Relaxed structures: LaYO3

The amount of N in LaYO3 was varied, by putting it in place of one O atom (next to 4 Y) in cells of 30 and 10 atoms. In each cell the atoms and the lattice relaxed.

N substituting for O (next to 4 Y) in LaYO3 (P-3m1), 5.56% N, spin-polarized, relaxed in PBEsol (Quantum ESPRESSO):
{"group": "P31m", "cell": {"a": 6.564, "c": 11.845}, "sites": [["La", "1a", 0, 0, 0.8642], ["La", "2b", "1/3", "2/3", 0.8662], ["La", "3c", 0, 0.6673, 0.1351], ["N", "1a", 0, 0, 0.5752], ["O", "1a", 0, 0, 0.0746], ["O", "2b", "1/3", "2/3", 0.0752], ["O", "2b", "1/3", "2/3", 0.57], ["O", "3c", 0, 0.3321, 0.7388], ["O", "3c", 0, 0.3332, 0.2633], ["O", "3c", 0, 0.6656, 0.4264], ["O", "3c", 0, 0.6663, 0.9262], ["Y", "1a", 0, 0, 0.3832], ["Y", "2b", "1/3", "2/3", 0.381], ["Y", "3c", 0, 0.6606, 0.6161]]}

N substituting for O (next to 4 Y) in LaYO3 (P-3m1), 16.7% N, spin-polarized, relaxed in PBEsol (Quantum ESPRESSO):
10
Lattice="3.8075 0 0 -1.9037 3.2974 0 0 0 11.8146" pbc="T T T"
O 0 2.198 0.872
La 1.904 1.099 1.6
O 0 0 3.028
Y 0 2.198 4.542
N 1.904 1.099 5.034
O 0 2.198 6.801
Y 1.904 1.099 7.324
O 0 0 8.71
La 0 2.198 10.235
O 1.904 1.099 10.926
